Magnetic moments of PrMnGeO5 (P-1)

The starting structure is Materials Project mp-619064.

VASP relaxed the atoms and the lattice in PBE+U, with PBE PAW potentials (O, Mn_pv, Ge_d, Pr_3), a 520 eV cutoff, Gaussian smearing of 0.05 eV, U = 3.9 eV on Mn d and 4×5×4 k-points along the computed cell's own vectors. r2SCAN was run once at that geometry, with no U, from the same starting spins. The spins are collinear and spin–orbit coupling is left out, so no moment has an orbital part. An atom's moment is the part within a sphere round it, so the atoms' moments needn't add up to the cell's. In a test, such moments on V to Ni lay typically 0.2 to 0.4 μB from measured ordered moments. In a test, a search of spin orders like the one below ended with antiparallel spins for three in four known antiferromagnets, and with parallel ones for seven in eight ferromagnets.

Computing times, on virtual CPUs of a shared Intel Xeon server
Method | k-points | Work | Runs | Total CPU time
PBE+U (VASP) | 4×5×4 | 1 cell of 16 atoms, relaxed | 3 | 76 min
r2SCAN (VASP) | 4×5×4 | 1 cell of 16 atoms, fixed geometry | 1 | 51 min
A total includes any relaxation, mostly from another method's geometry, and further runs for band edges, spin states, other properties or references, whose cells and meshes can differ.

The 4f electrons of Pr are frozen in the core, as in Pr³⁺, so no computed moment includes theirs. By Hund's rules the free ion has 3.2 μB, from spin and orbit together, and a crystal's field can lower that. The PBE+U formation energy is against the pure elements, each relaxed by the same method but with no U on Mn. It includes the fitted corrections of Wang et al. (2021) that the Materials Project uses: −0.687 eV for each O and −1.668 eV for each Mn. In a test on known compounds, such values lay typically 0.05 eV per atom from measured enthalpies, and over 0.18 in one case of ten. It doesn't show whether the crystal is stable against other compounds.

Property | Method and value
Net spin moment of the 16-atom cell, without the 4f electrons of Pr | PBE+U gives 8.00 μB, r2SCAN gives 8.00 μB
Formation energy | PBE+U gives −2.680 eV/atom
Volume | PBE+U gives 12.95 Å³ per atom

In PBE+U the state given has parallel spins, and a gap at the computed k-points. Its spins started with sizes of 5 μB on Mn. The crystal was first relaxed from a start with parallel spins, and one other pattern of signs was then tried at that geometry. The first state is the one given. The other had antiparallel spins that cancel, and lay 13 meV per atom of Mn above it. An order that wasn't tried may lie lower. The relaxation kept the symmetry of the atoms and their starting spins. Any distortions of under 0.02 Å were then averaged out.

The crystal is triclinic, P-1 (No. 2), with a = 5.724 Å, b = 5.816 Å, c = 7.050 Å, α = 106.4°, β = 99.2°, γ = 107.3°. These and the sites are of the conventional cell, and the computed one has 16 atoms.

Element | Site | Position | Spin moment in PBE+U, without the 4f electrons of Pr (μB) | Spin moment in r2SCAN, without the 4f electrons of Pr (μB)
O | 2i | 0.0693, 0.4177, 0.7391 | −0.04 | 0.00
O | 2i | 0.2724, 0.8483, 0.0818 | −0.01 | 0.00
O | 2i | 0.0598, 0.1678, 0.3648 | −0.01 | 0.00
O | 2i | 0.5765, 0.2416, 0.4411 | 0.02 | 0.04
O | 2i | 0.3240, 0.3644, 0.0890 | 0.03 | 0.04
Mn | 1c | 0, 1/2, 0 | 3.86 | 3.74
Mn | 1g | 0, 1/2, 1/2 | 3.88 | 3.77
Ge | 2i | 0.3041, 0.1614, 0.2345 | 0.01 | 0.02
Pr | 2i | 0.3503, 0.1919, 0.7198 | 0.01 | 0.01